Relaxed structures: Zr3Ni2Si4

One point defect at a time was put into Zr3Ni2Si4: Si vacancy (4-fold site); Si vacancy (3-fold site); Zr vacancy (12-fold site). The perfect cell has 27 atoms. Its lattice was held, and the atoms relaxed.

Zr3Ni2Si4 (C2/m), relaxed in r2SCAN+rVV10:
{"group": "C2/m", "cell": {"a": 9.663, "b": 3.914, "c": 7.654, "beta": 108.62}, "sites": [["Ni", "4i", 0.1689, 0.5, 0.3322], ["Si", "4i", 0.0968, 0, 0.4179], ["Si", "4i", 0.2197, 0.5, 0.0694], ["Zr", "2a", 0, 0, 0], ["Zr", "4i", 0.1286, 0.5, 0.6937]]}

A neutral Si vacancy (4-fold site) in Zr3Ni2Si4 (C2/m), 27-atom cell, relaxed in r2SCAN:
26
Lattice="-4.8412 -5.8795 -0.0086 -4.8412 5.8795 -0.0086 2.4572 0 -7.2682" pbc="T T T"
Zr -2.385 -1.967 -7.274
Zr -2.385 1.967 -7.274
Si -5.316 -1.929 -6.773
Si -0.389 0 -6.763
Si -5.316 1.929 -6.773
Zr -4.375 -3.915 -5.034
Zr -4.361 0 -5.042
Zr -4.375 3.915 -5.034
Ni -1.57 0 -4.886
Ni -6.414 -1.832 -4.807
Ni -6.414 1.832 -4.807
Si -2.437 -1.998 -4.246
Si -2.437 1.998 -4.246
Si -4.767 -1.958 -3.047
Si 0.053 0 -3.036
Si -4.767 1.958 -3.047
Ni -0.829 -1.973 -2.394
Ni -5.574 0 -2.39
Ni -0.829 1.973 -2.394
Zr -2.838 -3.949 -2.269
Zr -2.838 3.949 -2.269
Zr -2.8 0 -2.231
Si -1.988 -1.994 -0.504
Si -6.791 0 -0.545
Si -1.988 1.994 -0.504
Zr -0.025 0 -0.148

A neutral Si vacancy (4-fold site) in Zr3Ni2Si4 (C2/m), 27-atom cell, relaxed in PBEsol:
26
Lattice="-4.8073 -5.8643 0.0113 -4.8073 5.8643 0.0113 2.4699 0 -7.2282" pbc="T T T"
Si -5.253 -1.926 -6.697
Si -0.367 0 -6.718
Si -5.253 1.926 -6.697
Zr -4.326 -3.91 -4.976
Zr -4.303 0 -4.991
Zr -4.326 3.91 -4.976
Ni -1.547 0 -4.85
Ni -6.362 -1.792 -4.738
Ni -6.362 1.792 -4.738
Si -2.392 -2.002 -4.21
Si -2.392 2.002 -4.21
Si -4.709 -1.957 -3.001
Si 0.071 0 -3.013
Si -4.709 1.957 -3.001
Ni -0.804 -1.965 -2.366
Ni -5.561 0 -2.408
Ni -0.804 1.965 -2.366
Zr -2.808 -3.936 -2.242
Zr -2.773 0 -2.211
Zr -2.808 3.936 -2.242
Si -1.971 -1.987 -0.49
Si -6.735 0 -0.522
Si -1.971 1.987 -0.49
Zr -0.022 0 -0.131
Zr -4.809 -1.964 0.011
Zr -4.809 1.964 0.011

A neutral Si vacancy (4-fold site) in Zr3Ni2Si4 (C2/m), 27-atom cell, relaxed in r2SCAN+rVV10:
26
Lattice="-4.8314 -5.8706 -0.0072 -4.8314 5.8706 -0.0072 2.4544 0 -7.2502" pbc="T T T"
Zr -2.378 -1.965 -7.256
Zr -2.378 1.965 -7.256
Si -5.304 -1.926 -6.751
Si -5.304 1.926 -6.751
Si -0.389 0 -6.746
Zr -4.364 -3.911 -5.019
Zr -4.347 0 -5.029
Zr -4.364 3.911 -5.019
Ni -1.565 0 -4.871
Ni -6.404 -1.815 -4.788
Ni -6.404 1.815 -4.788
Si -2.428 -1.999 -4.237
Si -2.428 1.999 -4.237
Si -4.752 -1.956 -3.035
Si 0.055 0 -3.026
Si -4.752 1.956 -3.035
Ni -0.826 -1.97 -2.387
Ni -5.575 0 -2.401
Ni -0.826 1.97 -2.387
Zr -2.832 -3.944 -2.263
Zr -2.832 3.944 -2.263
Zr -2.794 0 -2.226
Si -1.984 -1.991 -0.502
Si -6.774 0 -0.544
Si -1.984 1.991 -0.502
Zr -0.024 0 -0.14

A neutral Si vacancy (3-fold site) in Zr3Ni2Si4 (C2/m), 27-atom cell, relaxed in r2SCAN:
26
Lattice="-4.8412 -5.8795 -0.0086 -4.8412 5.8795 -0.0086 2.4572 0 -7.2682" pbc="T T T"
Zr -2.359 -2.042 -7.238
Zr 2.406 0 -7.248
Zr -2.359 2.042 -7.238
Si -5.253 -1.919 -6.789
Si -0.504 0 -6.78
Si -5.253 1.919 -6.789
Zr -4.358 0 -5.158
Zr -4.405 -3.949 -5.033
Zr -4.405 3.949 -5.033
Ni -1.623 0 -4.856
Ni -6.353 -1.937 -4.791
Ni -6.353 1.937 -4.791
Si -7.409 0 -4.312
Si -2.489 -1.99 -4.239
Si -2.489 1.99 -4.239
Si -4.694 -1.976 -2.986
Si 0.123 0 -2.955
Si -4.694 1.976 -2.986
Ni -5.688 0 -2.808
Ni -0.846 -1.97 -2.43
Ni -0.846 1.97 -2.43
Zr -2.791 -3.986 -2.2
Zr -2.855 0 -2.225
Zr -2.791 3.986 -2.2
Si -1.965 -1.964 -0.488
Si -1.965 1.964 -0.488

A neutral Si vacancy (3-fold site) in Zr3Ni2Si4 (C2/m), 27-atom cell, relaxed in PBEsol:
26
Lattice="-4.8073 -5.8643 0.0113 -4.8073 5.8643 0.0113 2.4699 0 -7.2282" pbc="T T T"
Zr -2.321 -2.014 -7.205
Zr 2.425 0 -7.198
Zr -2.321 2.014 -7.205
Si -5.188 -1.912 -6.726
Si -0.458 0 -6.736
Si -5.188 1.912 -6.726
Zr -4.332 0 -5.079
Zr -4.353 -3.939 -4.981
Zr -4.353 3.939 -4.981
Ni -6.307 -1.942 -4.761
Ni -1.593 0 -4.832
Ni -6.307 1.942 -4.761
Si -2.454 -1.977 -4.206
Si -7.309 0 -4.228
Si -2.454 1.977 -4.206
Si -4.655 -1.971 -2.961
Si -4.655 1.971 -2.961
Si 0.132 0 -2.947
Ni -5.628 0 -2.617
Ni -0.819 -1.961 -2.405
Ni -0.819 1.961 -2.405
Zr -2.759 -3.974 -2.174
Zr -2.818 0 -2.206
Zr -2.759 3.974 -2.174
Si -1.949 -1.96 -0.482
Si -1.949 1.96 -0.482

A neutral Si vacancy (3-fold site) in Zr3Ni2Si4 (C2/m), 27-atom cell, relaxed in r2SCAN+rVV10:
26
Lattice="-4.8314 -5.8706 -0.0072 -4.8314 5.8706 -0.0072 2.4544 0 -7.2502" pbc="T T T"
Zr -2.356 -2.031 -7.225
Zr 2.404 0 -7.23
Zr -2.356 2.031 -7.225
Si -5.243 -1.916 -6.77
Si -0.498 0 -6.763
Si -5.243 1.916 -6.77
Zr -4.35 0 -5.142
Zr -4.393 -3.942 -5.019
Zr -4.393 3.942 -5.019
Ni -6.339 -1.935 -4.775
Ni -1.615 0 -4.842
Ni -6.339 1.935 -4.775
Si -7.388 0 -4.299
Si -2.484 -1.986 -4.231
Si -2.484 1.986 -4.231
Si -4.682 -1.973 -2.976
Si -4.682 1.973 -2.976
Si 0.122 0 -2.948
Ni -5.676 0 -2.779
Ni -0.843 -1.967 -2.426
Ni -0.843 1.967 -2.426
Zr -2.784 -3.983 -2.192
Zr -2.847 0 -2.22
Zr -2.784 3.983 -2.192
Si -1.96 -1.962 -0.488
Si -1.96 1.962 -0.488

A neutral Zr vacancy (12-fold site) in Zr3Ni2Si4 (C2/m), 27-atom cell, relaxed in r2SCAN:
{"group": "C2/m", "cell": {"a": 9.682, "b": 11.759, "c": 7.672, "beta": 108.58}, "sites": [["Ni", "4i", 0.1703, 0.5, 0.3211], ["Ni", "8j", 0.1825, 0.1702, 0.3576], ["Si", "4i", 0.1005, 0, 0.4265], ["Si", "4i", 0.2325, 0.5, 0.0638], ["Si", "8j", 0.0885, 0.3369, 0.4077], ["Si", "8j", 0.2007, 0.1663, 0.069], ["Zr", "4g", 0, 0.3427, 0], ["Zr", "4i", 0.1323, 0.5, 0.6915], ["Zr", "8j", 0.1268, 0.1698, 0.6975]]}

A neutral Zr vacancy (12-fold site) in Zr3Ni2Si4 (C2/m), 27-atom cell, relaxed in PBEsol:
{"group": "C2/m", "cell": {"a": 9.615, "b": 11.729, "c": 7.639, "beta": 109.0}, "sites": [["Ni", "4i", 0.1698, 0.5, 0.3211], ["Ni", "8j", 0.1818, 0.1702, 0.3576], ["Si", "4i", 0.0986, 0, 0.4235], ["Si", "4i", 0.2337, 0.5, 0.065], ["Si", "8j", 0.0872, 0.3372, 0.4061], ["Si", "8j", 0.1978, 0.166, 0.068], ["Zr", "4g", 0, 0.3436, 0], ["Zr", "4i", 0.1336, 0.5, 0.6916], ["Zr", "8j", 0.1278, 0.1705, 0.6965]]}

A neutral Zr vacancy (12-fold site) in Zr3Ni2Si4 (C2/m), 27-atom cell, relaxed in r2SCAN+rVV10:
{"group": "C2/m", "cell": {"a": 9.663, "b": 11.741, "c": 7.654, "beta": 108.62}, "sites": [["Ni", "4i", 0.1708, 0.5, 0.3217], ["Ni", "8j", 0.1827, 0.1702, 0.3583], ["Si", "4i", 0.0995, 0, 0.425], ["Si", "4i", 0.2331, 0.5, 0.0641], ["Si", "8j", 0.0881, 0.3369, 0.4071], ["Si", "8j", 0.1996, 0.1661, 0.069], ["Zr", "4g", 0, 0.3432, 0], ["Zr", "4i", 0.1325, 0.5, 0.6915], ["Zr", "8j", 0.1269, 0.17, 0.6974]]}
